Relaxed structures: W3MoS4Se4

One point defect at a time was put into W3MoS4Se4: W-on-S antisite (next to 1 Mo and 2 W); W vacancy (site 1 of 3); Se-on-W antisite (site 3 of 3). The perfect cell has 24 atoms. Its lattice was held, and the atoms relaxed.

W3MoS4Se4 (Pmm2), relaxed in rev-vdW-DF2 (VASP):
{"group": "Pmm2", "cell": {"a": 3.234, "b": 12.726, "c": 5.603}, "sites": [["Mo", "1b", 0, 0.5, 0.6679], ["S", "2g", 0, 0.3782, 0.3329], ["S", "2h", 0.5, 0.378, 0.8339], ["Se", "2g", 0, 0.1346, 0.6666], ["Se", "2h", 0.5, 0.1346, 0.1666], ["W", "1a", 0, 0, 0.3333], ["W", "1c", 0.5, 0, 0.8332], ["W", "1d", 0.5, 0.5, 0.1655]]}

A neutral W-on-S antisite (next to 1 Mo and 2 W) in W3MoS4Se4 (Pmm2), 24-atom cell, spin-polarized, relaxed in rev-vdW-DF2 (VASP):
24
Lattice="-6.4687 0 0 3.2344 0 5.6027 0 12.726 0" pbc="T T T"
S -4.84 4.864 0.937
S -1.628 4.864 0.937
S -4.825 7.981 0.945
S -1.644 7.981 0.945
W -4.845 12.633 0.938
W -1.624 12.633 0.938
Se -3.234 1.633 1.868
Se 0 1.632 1.862
Mo -3.234 6.418 1.865
Mo 0 6.421 1.886
Se -3.234 10.918 1.869
Se 0 10.919 1.884
S -3.234 4.87 3.731
S 0 4.867 3.737
S -3.234 7.975 3.715
W 0 8.313 3.712
W -3.234 12.634 3.729
W 0 12.657 3.737
Se -1.622 1.632 4.673
Se 1.622 1.632 4.673
W -1.591 6.425 4.664
W 1.591 6.425 4.664
Se -1.604 10.918 4.662
Se 1.604 10.918 4.662

A neutral W vacancy (site 1 of 3) in W3MoS4Se4 (Pmm2), 24-atom cell, spin-polarized, relaxed in rev-vdW-DF2 (VASP):
{"group": "Amm2", "cell": {"a": 12.726, "b": 6.469, "c": 11.205}, "sites": [["Mo", "4e", 0.5, 0.241, 0.9188], ["S", "4c", 0.3782, 0, 0.8385], ["S", "4c", 0.3809, 0, 0.333], ["S", "8f", 0.3789, 0.2442, 0.082], ["Se", "4c", 0.1347, 0, 0.1664], ["Se", "4c", 0.1348, 0, 0.6664], ["Se", "8f", 0.1347, 0.25, 0.4163], ["W", "2a", 0, 0, 0.333], ["W", "2a", 0, 0, 0.8329], ["W", "2b", 0.5, 0, 0.1611], ["W", "4d", 0, 0.2499, 0.5831]]}

A neutral Se-on-W antisite (site 3 of 3) in W3MoS4Se4 (Pmm2), 24-atom cell, relaxed in rev-vdW-DF2 (VASP):
{"group": "Amm2", "cell": {"a": 12.726, "b": 6.469, "c": 11.205}, "sites": [["Mo", "4e", 0.5, 0.2498, 0.9138], ["S", "4c", 0.3782, 0, 0.3307], ["S", "4c", 0.3784, 0, 0.83], ["S", "8f", 0.378, 0.2498, 0.0813], ["Se", "2a", 0, 0, 0.3953], ["Se", "4c", 0.1317, 0, 0.6626], ["Se", "4c", 0.1342, 0, 0.1638], ["Se", "8f", 0.1466, 0.2259, 0.9168], ["W", "2a", 0, 0, 0.8291], ["W", "2b", 0.5, 0, 0.1648], ["W", "2b", 0.5, 0, 0.6642], ["W", "4d", 0, 0.2388, 0.0762]]}
